Relaxed structures: Sc3CrS6

The amount of Br in Sc3CrS6 was varied, by putting it in place of one S atom in cells of 40 and 10 atoms. In each cell the atoms and the lattice relaxed.

Sc3CrS6 (R-3), spin-polarized, relaxed in PBEsol (our DFT code):
{"group": "R-3", "cell": {"a": 6.287, "c": 16.864}, "sites": [["Cr", "3b", 0, 0, 0.5], ["S", "18f", 0.0145, 0.6976, 0.5814], ["Sc", "3a", 0, 0, 0], ["Sc", "6c", 0, 0, 0.3181]]}

Sc3CrS6 (R-3), spin-polarized, relaxed in r2SCAN+rVV10 (our DFT code):
{"group": "R-3", "cell": {"a": 6.351, "c": 17.102}, "sites": [["Cr", "3b", 0, 0, 0.5], ["S", "18f", 0.0147, 0.6983, 0.5828], ["Sc", "3a", 0, 0, 0], ["Sc", "6c", 0, 0, 0.3166]]}

Sc3CrS6 (R-3), spin-polarized, relaxed in HSEsol (VASP):
{"group": "R-3", "cell": {"a": 6.316, "c": 17.009}, "sites": [["Cr", "3b", 0, 0, 0.5], ["S", "18f", 0.016, 0.3152, 0.5831], ["Sc", "3a", 0, 0, 0], ["Sc", "6c", 0, 0, 0.316]]}

Sc3CrS6 (R-3), spin-polarized, relaxed in HSE06 (our DFT code):
{"group": "R-3", "cell": {"a": 6.376, "c": 17.212}, "sites": [["Cr", "3b", 0, 0, 0.5], ["S", "18f", 0.0161, 0.7021, 0.5841], ["Sc", "3a", 0, 0, 0], ["Sc", "6c", 0, 0, 0.3155]]}

Br substituting for S in Sc3CrS6 (R-3), 4.17% Br, spin-polarized, relaxed in r2SCAN (our DFT code):
40
Lattice="6.3666 -3.6728 5.736 -6.4582 -3.6813 5.8333 0.0384 -7.3577 -5.7869" pbc="T T T"
Cr 0.021 -3.687 -2.892
S 1.254 -9.242 -1.422
S -2.322 -7.443 -1.436
S 1.055 -5.362 -1.418
Sc -0.099 -7.361 -0.334
Sc -0.002 -11.024 -0.001
Sc 3.301 -9.299 0.163
Sc -3.223 -9.198 0.309
Sc -0.007 -3.679 0.293
S 2.161 -11.204 1.401
S -0.917 -9.078 1.411
S 5.505 -9.113 1.381
S -1.057 -5.709 1.41
S 2.276 -3.585 1.424
S -4.281 -11.202 1.481
S -4.446 -7.287 1.483
Br 2.157 -7.284 1.548
S -1.248 -1.765 1.451
Cr -3.231 -1.847 2.912
Cr -0.162 -7.354 2.958
S 1.194 -12.958 4.326
S 4.395 -7.439 4.313
S 4.242 -3.542 4.269
S -2.318 -11.144 4.353
S 0.984 -9.013 4.364
S -2.092 -7.386 4.39
S -5.55 -5.625 4.397
S 0.849 -5.601 4.366
S -2.199 -3.496 4.373
Sc -0.032 -11.039 5.495
Sc -3.278 -5.493 5.546
Sc 3.147 -5.54 5.475
Sc -3.193 -9.118 5.722
Sc 3.128 -9.181 5.766
Sc -6.445 -3.7 5.829
Sc -0.064 -7.336 6.085
S -1.104 -9.372 7.209
S 2.232 -7.255 7.208
S -1.291 -5.418 7.241
Cr -3.269 -5.512 8.683

Br substituting for S in Sc3CrS6 (R-3), 4.17% Br, spin-polarized, relaxed in PBEsol (our DFT code):
40
Lattice="6.2736 -3.6202 5.6357 -6.3427 -3.6287 5.7076 0.0271 -7.2521 -5.6737" pbc="T T T"
Cr 0.012 -3.634 -2.836
S 1.216 -9.113 -1.431
S -2.275 -7.321 -1.443
S 1.047 -5.296 -1.433
Sc -0.089 -7.254 -0.303
Sc -0.003 -10.861 0.006
Sc 3.239 -9.174 0.135
Sc -3.177 -9.06 0.268
Sc 0.002 -3.623 0.256
S 2.119 -11.035 1.412
S 5.395 -8.991 1.405
S -0.913 -8.948 1.431
S -1.035 -5.616 1.427
S 2.248 -3.544 1.415
S -4.217 -11.028 1.478
S -4.367 -7.181 1.478
S -1.211 -1.744 1.453
Br 2.109 -7.184 1.566
Cr -0.138 -7.245 2.904
Cr -3.172 -1.819 2.853
S 1.167 -12.768 4.21
S -2.272 -10.978 4.233
S 0.972 -8.892 4.245
S -2.031 -7.271 4.24
S 4.324 -7.334 4.209
S 0.848 -5.52 4.248
S 4.186 -3.511 4.152
S -5.437 -5.536 4.26
S -2.142 -3.449 4.252
Sc -0.033 -10.889 5.419
Sc 3.113 -5.462 5.405
Sc -3.211 -5.399 5.456
Sc -3.13 -8.993 5.597
Sc 3.089 -9.053 5.661
Sc -6.333 -3.646 5.702
Sc -0.044 -7.233 5.957
S -1.092 -9.231 7.102
S 2.202 -7.165 7.11
S -1.245 -5.339 7.13
Cr -3.203 -5.439 8.505

Br substituting for S in Sc3CrS6 (R-3), 4.17% Br, spin-polarized, relaxed in r2SCAN+rVV10 (our DFT code):
40
Lattice="6.3409 -3.6582 5.7087 -6.4254 -3.6657 5.7986 0.0357 -7.3257 -5.7548" pbc="T T T"
Cr 0.019 -3.671 -2.876
S 1.24 -9.202 -1.425
S -2.304 -7.403 -1.439
S 1.055 -5.348 -1.422
Sc -0.094 -7.329 -0.323
Sc -0.002 -10.978 0
Sc 3.284 -9.259 0.16
Sc -3.209 -9.158 0.301
Sc -0.005 -3.662 0.287
S 2.147 -11.148 1.408
S 5.472 -9.081 1.392
S -0.919 -9.047 1.418
S -1.055 -5.676 1.417
S 2.262 -3.578 1.428
S -4.264 -11.145 1.484
S -4.418 -7.257 1.487
S -1.232 -1.759 1.455
Br 2.152 -7.255 1.555
Cr -0.155 -7.322 2.94
Cr -3.215 -1.839 2.896
S 4.229 -3.536 4.237
S 1.182 -12.901 4.293
S -2.3 -11.09 4.318
S 0.987 -8.984 4.328
S -2.085 -7.352 4.349
S 4.372 -7.406 4.281
S 0.856 -5.571 4.329
S -2.182 -3.489 4.336
S -5.515 -5.594 4.357
Sc -0.03 -10.993 5.472
Sc -3.259 -5.468 5.519
Sc 3.137 -5.516 5.453
Sc -3.176 -9.081 5.69
Sc 3.118 -9.144 5.738
Sc -6.413 -3.684 5.794
Sc -0.059 -7.306 6.047
S -1.1 -9.324 7.182
S 2.22 -7.232 7.182
S -1.272 -5.397 7.213
Cr -3.249 -5.491 8.635

Br substituting for S in Sc3CrS6 (R-3), 4.17% Br, spin-polarized, relaxed in HSE06 (our DFT code):
40
Lattice="6.3605 -3.6688 5.7383 -6.4834 -3.6799 5.8689 0.0518 -7.3579 -5.8094" pbc="T T T"
S 1.276 -9.238 -1.425
S -2.339 -7.455 -1.422
S 1.048 -5.346 -1.414
Sc -0.1 -7.361 -0.337
Sc 3.314 -9.288 0.161
Sc -3.219 -9.204 0.328
Sc -0.02 -3.676 0.306
S 2.169 -11.207 1.383
S -0.905 -9.089 1.379
S 5.535 -9.098 1.356
S -1.068 -5.71 1.378
S 2.267 -3.575 1.434
S -1.269 -1.754 1.448
S -4.295 -11.212 1.488
S -4.465 -7.289 1.498
Br 2.196 -7.284 1.516
Cr -6.452 -7.364 2.964
Cr -0.186 -7.355 2.956
S 1.197 -12.963 4.342
S 4.402 -7.428 4.31
S 4.239 -3.522 4.282
S -2.337 -11.143 4.377
S 0.981 -9.003 4.397
S -5.592 -5.632 4.437
S 0.829 -5.592 4.394
S -2.231 -3.491 4.403
S -2.149 -7.39 4.467
Sc -0.036 -11.031 5.493
Sc 3.127 -5.529 5.465
Sc -3.307 -5.505 5.578
Sc 3.114 -9.176 5.773
Sc -3.221 -9.114 5.764
Sc -0.057 -3.67 5.794
Sc -6.467 -3.698 5.864
Sc -0.09 -7.328 6.093
S -1.103 -9.385 7.225
S 2.227 -7.238 7.203
S -1.324 -5.41 7.264
Cr -3.298 -5.506 8.726
Cr 3.116 -5.518 8.665

Br substituting for S in Sc3CrS6 (R-3), 16.7% Br, spin-polarized, relaxed in r2SCAN (our DFT code):
10
Lattice="-6.5614 -0.0152 0.3709 -3.2939 -5.4982 0.1836 -0.3377 -3.6584 6.0588" pbc="T T T"
Sc -6.493 -3.758 0.541
Br -1.047 -1.754 1.64
S -4.213 -3.591 1.66
S -7.608 -5.658 1.831
Cr -6.952 -7.35 3.476
S -2.568 -3.562 4.75
S -5.99 -5.588 4.916
S -8.991 -7.34 5.158
Sc -3.725 -5.513 5.987
Sc -10.12 -9.081 6.507

Br substituting for S in Sc3CrS6 (R-3), 16.7% Br, spin-polarized, relaxed in PBEsol (our DFT code):
10
Lattice="-6.4572 -0.0175 0.2999 -3.2437 -5.4164 0.1477 -0.2779 -3.6029 5.8862" pbc="T T T"
Sc -6.391 -3.7 0.466
S -4.152 -3.544 1.619
Br -1.049 -1.726 1.628
S -7.508 -5.573 1.755
Cr -6.834 -7.24 3.332
S -2.458 -3.512 4.538
S -5.829 -5.504 4.679
S -8.772 -7.232 4.869
Sc -3.599 -5.427 5.797
Sc -9.914 -8.952 6.226

Br substituting for S in Sc3CrS6 (R-3), 16.7% Br, spin-polarized, relaxed in r2SCAN+rVV10 (our DFT code):
10
Lattice="-6.5306 -0.0151 0.3362 -3.2785 -5.4729 0.1653 -0.3075 -3.6405 5.9976" pbc="T T T"
Sc -6.464 -3.738 0.504
S -4.203 -3.584 1.641
Br -1.046 -1.748 1.64
S -7.582 -5.622 1.794
Cr -6.902 -7.316 3.407
S -2.518 -3.552 4.671
S -5.923 -5.554 4.82
S -8.92 -7.303 5.044
Sc -3.675 -5.485 5.914
Sc -10.047 -9.041 6.394

Br substituting for S in Sc3CrS6 (R-3), 16.7% Br, spin-polarized, relaxed in HSEsol (VASP):
10
Lattice="-6.4884 -0.0151 0.4005 -3.2572 -5.4486 0.1993 -0.3615 -3.6263 6.0533" pbc="T T T"
Sc -6.425 -3.72 0.563
Br -1.032 -1.736 1.639
S -4.157 -3.565 1.67
S -7.519 -5.602 1.859
Cr -6.873 -7.287 3.494
S -2.571 -3.536 4.763
S -5.962 -5.535 4.949
S -8.931 -7.274 5.197
Sc -3.708 -5.462 6.007
Sc -10.038 -9.003 6.552

Br substituting for S in Sc3CrS6 (R-3), 16.7% Br, spin-polarized, relaxed in HSE06 (our DFT code):
10
Lattice="-6.5538 -0.0157 0.4516 -3.2903 -5.5019 0.2263 -0.4057 -3.6632 6.1719" pbc="T T T"
Sc -6.489 -3.76 0.616
S -4.191 -3.591 1.704
Br -1.031 -1.752 1.651
S -7.582 -5.665 1.919
Cr -6.962 -7.359 3.603
S -2.649 -3.567 4.901
S -6.075 -5.596 5.111
S -9.069 -7.348 5.391
Sc -3.794 -5.519 6.143
Sc -10.177 -9.088 6.748
